Magnetic moments of Tb6Co5In2Ga15 (C2/m)

The starting structure is that of Tm6Pd5Ga17 (C2/m), with Tm replaced by Tb, Pd replaced by Co, and the Ga on one of its sites replaced by In.

VASP relaxed the atoms and the lattice in PBE, with PBE PAW potentials (Co, Ga_d, In_d, Tb_3), a 520 eV cutoff, Gaussian smearing of 0.1 eV and 6×6×2 k-points along the computed cell's own vectors. The spins are collinear and spin–orbit coupling is left out, so no moment has an orbital part. An atom's moment is the part within a sphere round it, so the atoms' moments needn't add up to the cell's. In a test, a search of spin orders like the one below ended with antiparallel spins for three in four known antiferromagnets, and with parallel ones for seven in eight ferromagnets.

Computing times, on virtual CPUs of a shared server
Method | k-points | Work | Runs | Total CPU time
PBE (VASP) | 6×6×2 | 1 cell of 28 atoms, relaxed | 5 | 18 h
A total includes any relaxation, mostly from another method's geometry, and further runs for band edges, spin states, other properties or references, whose cells and meshes can differ.

The 4f electrons of Tb are frozen in the core, as in Tb³⁺, so no computed moment includes theirs. By Hund's rules the free ion has 9 μB, from spin and orbit together, and a crystal's field can lower that. The PBE formation energy is against the pure elements, each relaxed by the same method, and has no fitted corrections. In a test on known compounds, such values lay typically 0.05 eV per atom from measured enthalpies, and over 0.18 in one case of ten. It doesn't show whether the crystal is stable against other compounds.

Net spin moment of the 28-atom cell, without the 4f electrons of Tb: PBE gives 0.78 μB
Formation energy: PBE gives −0.448 eV/atom
Volume: PBE gives 18.02 Å³ per atom

In PBE the state given has parallel spins, and no gap or one of under 0.1 eV. Its spins started with sizes of 2.5 μB on Co. The crystal was first relaxed from a start with parallel spins, and one other pattern of signs was then tried at that geometry. The first state is the one given. The other had no atom with a moment of 0.1 μB or more, with a net moment of 0.00 μB for this cell, and lay within 1 meV per atom of Co of it, above or below. So small a difference leaves the true order open. The relaxation kept the symmetry of the atoms and their starting spins. Any distortions of under 0.02 Å were then averaged out.

The crystal is monoclinic, C2/m (No. 12), with a = 15.629 Å, b = 4.251 Å, c = 15.583 Å, β = 102.9°. These and the sites are of the conventional cell, and the computed one has 28 atoms.

Element | Site | Position | Spin moment in PBE, without the 4f electrons of Tb (μB)
Co | 4i | 0.1086, 0, 0.1012 | 0.06
Co | 4i | 0.4141, 0, 0.4113 | 0.35
Co | 2b | 0, 1/2, 0 | 0.05
Ga | 4i | 0.1706, 0, 0.5445 | 0.00
Ga | 4i | 0.6647, 0, 0.0482 | 0.00
Ga | 4i | 0.0371, 0, 0.6735 | 0.00
Ga | 4i | 0.2648, 0, 0.1012 | 0.00
Ga | 4i | 0.2482, 0, 0.3980 | 0.00
Ga | 4i | 0.3953, 0, 0.2434 | 0.00
Ga | 4i | 0.1191, 0, 0.2655 | 0.00
Ga | 2c | 0, 0, 1/2 | 0.00
In | 4i | 0.5470, 0, 0.1725 | 0.00
Tb | 4i | 0.2407, 0, 0.7488 | −0.01
Tb | 4i | 0.3981, 0, 0.5952 | −0.01
Tb | 4i | 0.9102, 0, 0.0825 | −0.01